Relaxed structures: Ge5Si2C

The amount of In in Ge5Si2C was varied, by putting it in place of one Ge atom (site 4 of 5) in cells of 32 and 8 atoms. In each cell the atoms and the lattice relaxed.

In substituting for Ge (site 4 of 5) in Ge5Si2C (P3m1), 5% In, relaxed in PBEsol (GPAW):
{"group": "P3m1", "cell": {"a": 7.573, "c": 12.656}, "sites": [["C", "1a", 0, 0, 0.8604], ["C", "3d", 0.0013, 0.5006, 0.8445], ["Ge", "1b", "1/3", "2/3", 0.4136], ["Ge", "1b", "1/3", "2/3", 0.6065], ["Ge", "1b", "1/3", "2/3", 0.8879], ["Ge", "1c", "2/3", "1/3", 0.3323], ["Ge", "3d", 0.1674, 0.3348, 0.3368], ["Ge", "3d", 0.3309, 0.1654, 0.8924], ["Ge", "3d", 0.3366, 0.1683, 0.4092], ["Ge", "3d", 0.3466, 0.1733, 0.5992], ["Ge", "3d", 0.5, 0, 0.6852], ["In", "1a", 0, 0, 0.6894], ["Si", "1b", "1/3", "2/3", 0.08], ["Si", "1c", "2/3", "1/3", 0.1445], ["Si", "3d", 0.1672, 0.3343, 0.145], ["Si", "3d", 0.3344, 0.1672, 0.0829]]}

In substituting for Ge (site 4 of 5) in Ge5Si2C (P3m1), 20% In, relaxed in PBEsol (GPAW):
8
Lattice="1.8785 -3.2536 0 -3.7569 0 0 0 0 -13.2229" pbc="T T T"
Ge 0 0 -11.919
C -1.878 -1.085 -11.374
In -1.878 -1.085 -9.186
Ge 0 0 -7.716
Ge 0 0 -5.312
Ge 0 -2.169 -4.342
Si 0 -2.169 -1.926
Si 0 0 -1.117
